Relaxed structures: Sb8Te3

In Sb8Te3, one Te atom in 9 (6-fold site) was replaced by S or I. All runs used one cell of 33 atoms, in which the atoms and the lattice relaxed.

Sb8Te3 (C2/m), relaxed in HSE06+D3(BJ):
{"group": "C2/m", "cell": {"a": 7.341, "b": 4.249, "c": 20.812, "beta": 96.79}, "sites": [["Sb", "4i", 0.0476, 0.5, 0.6412], ["Sb", "4i", 0.0943, 0, 0.2854], ["Sb", "4i", 0.1349, 0.5, 0.9074], ["Sb", "4i", 0.179, 0, 0.5365], ["Te", "2a", 0, 0, 0], ["Te", "4i", 0.2256, 0.5, 0.1739]]}

S substituting for Te (6-fold site) in Sb8Te3 (C2/m), 1 in 9, relaxed in r2SCAN+D3(BJ):
{"group": "C2/m", "cell": {"a": 7.422, "b": 12.868, "c": 21.632, "beta": 96.54}, "sites": [["S", "2a", 0, 0, 0], ["Sb", "4i", 0.0486, 0.5, 0.6439], ["Sb", "4i", 0.095, 0, 0.2848], ["Sb", "4i", 0.149, 0.5, 0.9142], ["Sb", "4i", 0.1782, 0, 0.5354], ["Sb", "8j", 0.0477, 0.1664, 0.6439], ["Sb", "8j", 0.0952, 0.3333, 0.2853], ["Sb", "8j", 0.1325, 0.1611, 0.9143], ["Sb", "8j", 0.1785, 0.3334, 0.5353], ["Te", "4g", 0, 0.3333, 0], ["Te", "4i", 0.2115, 0.5, 0.1648], ["Te", "8j", 0.2264, 0.1717, 0.1648]]}

S substituting for Te (6-fold site) in Sb8Te3 (C2/m), 1 in 9, relaxed in rVV10:
{"group": "C2/m", "cell": {"a": 7.584, "b": 13.163, "c": 22.06, "beta": 96.53}, "sites": [["S", "2a", 0, 0, 0], ["Sb", "4i", 0.0498, 0.5, 0.6471], ["Sb", "4i", 0.0939, 0, 0.2815], ["Sb", "4i", 0.1495, 0.5, 0.9141], ["Sb", "4i", 0.1783, 0, 0.5353], ["Sb", "8j", 0.0485, 0.1663, 0.6471], ["Sb", "8j", 0.0942, 0.3333, 0.2823], ["Sb", "8j", 0.1322, 0.161, 0.914], ["Sb", "8j", 0.1785, 0.3334, 0.5352], ["Te", "4g", 0, "1/3", 0], ["Te", "4i", 0.2122, 0.5, 0.1646], ["Te", "8j", 0.2262, 0.1713, 0.1646]]}

S substituting for Te (6-fold site) in Sb8Te3 (C2/m), 1 in 9, relaxed in HSE06+D3(BJ):
{"group": "C2/m", "cell": {"a": 7.314, "b": 12.694, "c": 20.735, "beta": 96.7}, "sites": [["S", "2a", 0, 0, 0], ["Sb", "4i", 0.0487, 0.5, 0.6429], ["Sb", "4i", 0.0944, 0, 0.2824], ["Sb", "4i", 0.1495, 0.5, 0.9124], ["Sb", "4i", 0.1788, 0, 0.5368], ["Sb", "8j", 0.0471, 0.1661, 0.6429], ["Sb", "8j", 0.0946, 0.3333, 0.2835], ["Sb", "8j", 0.1311, 0.1605, 0.9125], ["Sb", "8j", 0.1789, 0.3334, 0.5367], ["Te", "4g", 0, 0.3333, 0], ["Te", "4i", 0.2126, 0.5, 0.1694], ["Te", "8j", 0.2284, 0.172, 0.1693]]}

I substituting for Te (6-fold site) in Sb8Te3 (C2/m), 1 in 9, relaxed in r2SCAN+D3(BJ):
{"group": "C2/m", "cell": {"a": 7.523, "b": 13.014, "c": 21.49, "beta": 96.72}, "sites": [["I", "2a", 0, 0, 0], ["Sb", "4i", 0.0464, 0.5, 0.6413], ["Sb", "4i", 0.0967, 0, 0.2894], ["Sb", "4i", 0.1196, 0.5, 0.905], ["Sb", "4i", 0.1781, 0, 0.5351], ["Sb", "8j", 0.0473, 0.1669, 0.6413], ["Sb", "8j", 0.0961, 0.3333, 0.2879], ["Sb", "8j", 0.1429, 0.1744, 0.9051], ["Sb", "8j", 0.1785, 0.3335, 0.535], ["Te", "4g", 0, 0.3333, 0], ["Te", "4i", 0.2241, 0.5, 0.172], ["Te", "8j", 0.224, 0.1666, 0.1719]]}

I substituting for Te (6-fold site) in Sb8Te3 (C2/m), 1 in 9, relaxed in rVV10:
{"group": "C2/m", "cell": {"a": 7.694, "b": 13.301, "c": 21.946, "beta": 96.75}, "sites": [["I", "2a", 0, 0, 0], ["Sb", "4i", 0.0473, 0.5, 0.6441], ["Sb", "4i", 0.0958, 0, 0.2868], ["Sb", "4i", 0.1203, 0.5, 0.905], ["Sb", "4i", 0.1781, 0, 0.535], ["Sb", "8j", 0.0482, 0.1669, 0.6441], ["Sb", "8j", 0.0953, 0.3333, 0.2855], ["Sb", "8j", 0.1426, 0.174, 0.9051], ["Sb", "8j", 0.1784, 0.3334, 0.5348], ["Te", "4g", 0, 0.3332, 0], ["Te", "4i", 0.2245, 0.5, 0.1712], ["Te", "8j", 0.2235, 0.1663, 0.1712]]}

I substituting for Te (6-fold site) in Sb8Te3 (C2/m), 1 in 9, relaxed in HSE06+D3(BJ):
{"group": "C2/m", "cell": {"a": 7.4, "b": 12.806, "c": 20.73, "beta": 96.82}, "sites": [["I", "2a", 0, 0, 0], ["Sb", "4i", 0.0458, 0.5, 0.6402], ["Sb", "4i", 0.0963, 0, 0.288], ["Sb", "4i", 0.1207, 0.5, 0.9035], ["Sb", "4i", 0.1785, 0, 0.5363], ["Sb", "8j", 0.0471, 0.1671, 0.6402], ["Sb", "8j", 0.0956, 0.3334, 0.2864], ["Sb", "8j", 0.1417, 0.1736, 0.9036], ["Sb", "8j", 0.1788, 0.3334, 0.5362], ["Te", "4g", 0, 0.3333, 0], ["Te", "4i", 0.2267, 0.5, 0.176], ["Te", "8j", 0.2248, 0.166, 0.176]]}
